Orthorhombic TiTaGaAl from first principles

TiTaGaAl was derived from TiNbGaAl (Pmmm) by replacing Nb by Ta.

Structure relaxed by r2SCAN in our DFT code. Relaxed separately: the hybrid HSE06 (our DFT code), PBEsol (our DFT code) and the machine-learned potential MACE-MPA-0.

Computing times, on virtual CPUs of a shared AMD EPYC server
Method | k-points | One run
r2SCAN (our DFT code) | 10×10×10 | 52 s on 1 CPU
r2SCAN (VASP) | 10×10×10 | not given
PBEsol (our DFT code) | 10×10×10 | 31 s on 1 CPU
TPSS (VASP) | 10×10×10 | not given
rMS-RPBEl (VASP) | 10×10×10 | not given
HSE06 (our DFT code) | 8×8×8 | 69 s on 2 CPUs
HISS (our DFT code) | 8×8×8 | 69 s on 2 CPUs
MACE-MPA-0 | n/a | under 1 s on 1 CPU
One run is the wall time to compute the 4-atom cell from scratch, at fixed geometry with those k-points, plus any analysis of its bands, orbitals and charges, which differs between methods.

The Fermi velocity is from interpolated bands, which at times puts it 10 to 20% too low. HSE06 tends to make a metal's bands too wide and its moments too large, so a GGA is often nearer to measurement. The density of states is a broadened average over interpolated bands, and can be 20% or more from the value at the Fermi level itself.

Orthorhombic, Pmmm (No. 47), with a = 3.940 Å, b = 3.984 Å, c = 4.064 Å
Al 1g (0, 1/2, 1/2)
Ti 1a (0, 0, 0)
Ga 1d (1/2, 0, 1/2)
Ta 1f (1/2, 1/2, 0)

Formation energy (eV/atom): r2SCAN gives −0.370, HSE06 gives −0.388, PBEsol gives −0.341, MACE-MPA-0 gives −0.325
Volume per atom (Å³): r2SCAN gives 15.95, HSE06 gives 15.99, PBEsol gives 15.69, MACE-MPA-0 gives 16.05
Bulk modulus (GPa): HSE06 gives 149, PBEsol gives 149, MACE-MPA-0 gives 145
Density of states at E_F (states/eV per atom): r2SCAN gives 0.49, HSE06 gives 0.40, PBEsol gives 0.56
Shear modulus (GPa): HSE06 gives 81, PBEsol gives 69, MACE-MPA-0 gives 66
Debye temperature from elasticity (K): HSE06 gives 408, PBEsol gives 377, MACE-MPA-0 gives 369
Highest phonon at Γ (cm⁻¹): r2SCAN gives 336, HSE06 gives 331, PBEsol gives 332, MACE-MPA-0 gives 256
Mean Fermi velocity (10⁵ m/s): r2SCAN gives 5.5, HSE06 gives 6.7, PBEsol gives 5.1

It has no band gap in r2SCAN, and the states at the Fermi level are mainly Ti d and Ta d. It has none in HSE06 or HISS either.

At 0 K, r2SCAN finds no imaginary vibration at the zone centre.